Relaxed structures: BaSrTi2O6

In BaSrTi2O6, one Ti atom in 6 (6-fold site) was replaced by Fe, Zr or In. All runs used one cell of 30 atoms, in which the atoms and the lattice relaxed.

Fe substituting for Ti (6-fold site) in BaSrTi2O6 (P4mm), 1 in 6, spin-polarized, relaxed in PBE:
{"group": "Cmm2", "cell": {"a": 5.601, "b": 16.798, "c": 8.076}, "sites": [["Ba", "2b", 0, 0.5, 0.789], ["Ba", "4e", 0, 0.1656, 0.7899], ["Fe", "2a", 0, 0, 0.5394], ["O", "2a", 0, 0, 0.2863], ["O", "2a", 0, 0, 0.7637], ["O", "4c", 0.25, 0.25, 0.0382], ["O", "4c", 0.25, 0.25, 0.5229], ["O", "4e", 0, 0.3333, 0.2795], ["O", "4e", 0, 0.3334, 0.7747], ["O", "8f", 0.2486, 0.0828, 0.0391], ["O", "8f", 0.2496, 0.4164, 0.5218], ["Sr", "2b", 0, 0.5, 0.2985], ["Sr", "4e", 0, 0.1667, 0.2973], ["Ti", "2a", 0, 0, 0.061], ["Ti", "4e", 0, 0.333, 0.0537], ["Ti", "4e", 0, 0.3339, 0.543]]}
